Orthorhombic BaMgZnBi2 from first principles

BaMgZnBi2 was modelled from BaCaZnBi2 (Cmc21) by replacing Ca by Mg.

We optimised the atoms and lattice with plane-wave r2SCAN in VASP, keeping the symmetry. For comparison we relaxed it with PBEsol (GPAW) and the machine-learned potential MACE-MPA-0.

Computing times, on virtual CPUs of a shared Intel Xeon server
Method | k-points | One run
r2SCAN (VASP) | 6×4×6 | not given
PBEsol (GPAW) | 6×4×6 | 2.8 min on 8 CPUs
MACE-MPA-0 | n/a | under 1 s on 1 CPU
One run is the wall time to compute the 10-atom cell from scratch, at fixed geometry with those k-points, plus any analysis of its bands, orbitals and charges, which differs between methods.

The density of states is a broadened average over interpolated bands, and can be 20% or more from the value at the Fermi level itself.

The crystal is orthorhombic (Cmc21). Its primitive cell in POSCAR format:
BaMgZnBi2
1.0
4.5561 0 0
0 0 7.199
2.278 -9.492 0
Mg Zn Ba Bi
2 2 2 4
Direct
0.0276 0.8245 0.9449
0.9724 0.3245 0.0551
0.4027 0.6409 0.1947
0.5973 0.1409 0.8053
0.1904 0.4996 0.6193
0.8096 0.9996 0.3807
0.1653 0.006 0.6694
0.8347 0.506 0.3306
0.4503 0.0189 0.0994
0.5497 0.5189 0.9006

At 0 K, MACE-MPA-0 finds no imaginary vibration in a supercell of 40 atoms.

Formation energy (eV/atom): r2SCAN gives −0.572, PBEsol gives −0.468, MACE-MPA-0 gives −0.451
Volume per atom (Å³): r2SCAN gives 31.13, PBEsol gives 30.11, MACE-MPA-0 gives 31.77
Bulk modulus (GPa): MACE-MPA-0 gives 33
Density of states at E_F (states/eV per atom): r2SCAN gives 0.04, PBEsol gives 0.11

It has no band gap in r2SCAN, and the states at the Fermi level are mainly Bi p.